Relaxed structures: AgCuHgSiS4

In AgCuHgSiS4, one S atom in 16 was replaced by Cl, Se or Sb. All runs used one cell of 32 atoms, in which the atoms and the lattice relaxed.

Cl substituting for S in AgCuHgSiS4 (I-4), 1 in 16, relaxed in r2SCAN:
32
Lattice="5.7089 -5.6937 0.0377 -5.7231 -5.7077 -0.0161 -5.7702 0.0141 -10.441" pbc="T T T"
Ag -5.735 -5.695 -10.426
Cu -8.586 -2.822 -10.423
Cu -2.931 -2.812 -10.413
Ag -5.754 0.013 -10.409
S -4.419 -7.403 -9.105
S -7.064 -3.951 -9.142
S -1.369 -3.903 -9.12
S -4.449 -1.709 -9.087
Si -5.762 -8.509 -7.862
Hg -8.595 -5.673 -7.877
Hg -2.891 -5.651 -7.815
Si -5.772 -2.837 -7.846
S -4.689 -9.864 -6.585
S -6.868 -7.195 -6.567
S -1.264 -7.311 -6.517
S -4.69 -4.157 -6.545
Cu -0.506 -5.454 -5.598
Ag -2.715 -3.113 -5.492
Ag -2.978 -8.646 -5.153
Cu -5.738 -5.715 -5.227
S -1.561 -10.307 -3.899
S -4.171 -6.765 -3.919
Cl 1.628 -6.773 -3.751
S -1.499 -4.544 -3.825
Si -2.864 -5.682 -2.615
Hg 0.089 -2.8 -2.594
Si 2.947 -5.657 -2.526
Hg -0.227 -8.791 -2.123
S -1.792 -6.947 -1.269
S -3.913 -4.392 -1.277
S 1.767 -4.383 -1.294
S -1.706 -1.317 -1.314

Cl substituting for S in AgCuHgSiS4 (I-4), 1 in 16, relaxed in PBEsol:
32
Lattice="5.6473 -5.634 0.0372 -5.6542 -5.6407 -0.0147 -5.703 0.0185 -10.3835" pbc="T T T"
Ag -11.331 -5.613 -10.376
Ag -5.667 -5.626 -10.357
Cu -2.838 -8.403 -10.322
S -4.34 -7.273 -9.061
S -6.993 -3.922 -9.111
S -1.349 -3.872 -9.098
S -4.385 -1.665 -9.063
Si -5.683 -8.399 -7.826
Hg -8.498 -5.605 -7.83
Si -5.702 -2.802 -7.81
Hg -2.82 -5.564 -7.742
S -4.607 -9.754 -6.54
S -1.265 -7.239 -6.458
S -6.809 -7.101 -6.52
S -4.625 -4.119 -6.492
Cu -0.518 -5.374 -5.592
Ag -2.651 -3.118 -5.495
Cu -5.681 -5.649 -5.192
Ag -2.953 -8.541 -5.12
S -1.547 -10.171 -3.898
S -4.134 -6.704 -3.912
S -1.463 -4.47 -3.814
Cl 1.603 -6.74 -3.722
Si -2.826 -5.616 -2.599
Hg 0.094 -2.771 -2.566
Si 2.906 -5.605 -2.506
Hg -0.252 -8.739 -2.117
S -3.877 -4.323 -1.25
S 1.726 -4.329 -1.261
S -1.657 -1.305 -1.281
S -1.735 -6.874 -1.248
Cu -2.838 -8.434 0.004

Se substituting for S in AgCuHgSiS4 (I-4), 1 in 16, relaxed in r2SCAN:
32
Lattice="5.5936 -5.5829 0.0131 -5.6054 -5.5947 -0.0081 -5.6199 -0.0011 -10.6945" pbc="T T T"
Ag -0.013 -5.58 -10.651
Cu -2.834 -2.784 -10.66
S -4.319 -7.278 -9.344
S -6.929 -3.897 -9.334
S -1.33 -3.877 -9.314
S -4.312 -1.686 -9.294
Hg -2.835 -5.579 -8.052
Si -5.619 -8.367 -8.033
Hg -8.413 -5.58 -8.016
Si -5.634 -2.796 -8.022
S -4.534 -9.676 -6.725
S -6.711 -7.065 -6.723
S -1.182 -7.093 -6.722
S -4.545 -4.121 -6.729
Ag -2.734 -2.924 -5.458
Cu -0.143 -5.53 -5.442
Ag -2.832 -8.425 -5.313
Cu -5.614 -5.6 -5.328
Se 1.492 -6.708 -4.063
S -4.111 -6.685 -3.97
S -1.481 -10.064 -3.941
S -1.492 -4.486 -3.931
Hg 0.003 -8.368 -2.66
Hg 0.015 -2.787 -2.661
Si -2.814 -5.592 -2.645
Si 2.837 -5.56 -2.614
S -1.723 -6.904 -1.347
S -3.91 -4.289 -1.346
S 1.701 -4.271 -1.329
S -1.674 -1.302 -1.335
Ag -0.019 -5.594 -0.018
Cu -2.794 -2.801 -0.005

Se substituting for S in AgCuHgSiS4 (I-4), 1 in 16, relaxed in PBEsol:
32
Lattice="5.5401 -5.5305 0.0103 -5.552 -5.5424 -0.0088 -5.5644 -0.0044 -10.6029" pbc="T T T"
Ag -0.013 -5.531 -10.564
Cu -2.803 -2.758 -10.569
S -4.269 -7.193 -9.289
S -6.866 -3.882 -9.275
S -1.32 -3.862 -9.258
S -4.261 -1.653 -9.235
Si -5.562 -8.291 -7.968
Hg -2.802 -5.529 -7.984
Si -5.576 -2.773 -7.954
Hg -8.331 -5.53 -7.946
S -4.48 -4.095 -6.653
S -4.469 -9.593 -6.648
S -6.663 -6.997 -6.647
S -1.189 -7.026 -6.647
Cu -0.14 -5.479 -5.401
Ag -2.712 -2.891 -5.413
Ag -2.806 -8.344 -5.27
Cu -5.562 -5.55 -5.284
Se 1.466 -6.663 -4.048
S -4.079 -6.644 -3.958
S -1.464 -9.954 -3.936
S -1.473 -4.425 -3.923
Hg -0.005 -8.3 -2.629
Si -2.787 -5.541 -2.628
Si 2.807 -5.509 -2.595
Hg 0.012 -2.765 -2.637
S -1.684 -6.842 -1.316
S -3.888 -4.243 -1.314
S 1.668 -4.222 -1.298
S -1.637 -1.297 -1.304
Ag -0.015 -5.537 -0.017
Cu -2.766 -2.773 -0.005

Sb substituting for S in AgCuHgSiS4 (I-4), 1 in 16, spin-polarized, relaxed in r2SCAN:
32
Lattice="5.5706 -5.5633 0.0387 -5.6676 -5.6604 -0.0072 -5.6632 -0.0184 -10.7594" pbc="T T T"
Ag -5.746 -11.24 -10.702
Cu -2.921 -2.782 -10.669
S -4.436 -7.316 -9.424
S -7.007 -3.957 -9.364
S -1.386 -3.864 -9.345
S -4.392 -1.693 -9.292
Hg -2.959 -5.585 -8.178
Si -5.723 -8.393 -8.097
Si -5.725 -2.828 -8.06
Hg -8.507 -5.643 -8.033
S -4.668 -9.7 -6.76
S -1.368 -7.121 -6.772
S -4.63 -4.161 -6.762
S -6.802 -7.118 -6.748
Cu -0.396 -5.431 -5.557
Ag -2.617 -3.148 -5.52
Ag -2.89 -8.564 -5.281
Cu -5.684 -5.646 -5.342
Sb 1.445 -6.735 -4.345
S -4.136 -6.716 -3.99
S -1.516 -10.103 -3.851
S -1.463 -4.506 -3.81
Hg 0.033 -8.313 -2.761
Si -2.868 -5.656 -2.592
Si 2.818 -5.543 -2.59
Hg 0.12 -2.66 -2.533
S -1.814 -6.997 -1.319
S -3.966 -4.356 -1.315
S 1.672 -4.276 -1.255
S -1.695 -1.324 -1.293
Ag -0.118 -5.633 -0.076
Cu -2.819 -2.866 -0.011

Sb substituting for S in AgCuHgSiS4 (I-4), 1 in 16, spin-polarized, relaxed in PBEsol:
32
Lattice="5.513 -5.5041 0.0352 -5.609 -5.6001 -0.0053 -5.5999 -0.0195 -10.6662" pbc="T T T"
Cu -2.884 -2.757 -10.58
Ag -5.581 -0.028 -10.644
S -4.366 -7.212 -9.359
S -6.94 -3.939 -9.301
S -1.36 -3.84 -9.296
S -4.327 -1.656 -9.226
Hg -2.899 -5.508 -8.097
Si -5.652 -8.298 -8.03
Si -5.658 -2.802 -7.993
Hg -8.414 -5.578 -7.942
S -4.603 -9.604 -6.674
S -1.376 -7.057 -6.693
S -6.749 -7.046 -6.661
S -4.565 -4.137 -6.682
Cu -0.418 -5.364 -5.54
Ag -2.577 -3.145 -5.493
Cu -5.636 -5.591 -5.291
Ag -2.869 -8.473 -5.232
Sb 1.421 -6.683 -4.351
S -4.1 -6.661 -3.978
S -1.495 -9.972 -3.84
S -1.429 -4.44 -3.786
Hg 0.026 -8.217 -2.71
Si -2.84 -5.592 -2.573
Si 2.777 -5.49 -2.585
Hg 0.114 -2.634 -2.519
S -1.772 -6.922 -1.283
S -3.947 -4.294 -1.287
S -1.662 -1.312 -1.265
S 1.635 -4.224 -1.231
Ag -0.103 -5.57 -0.061
Cu -2.788 -2.83 -0.009
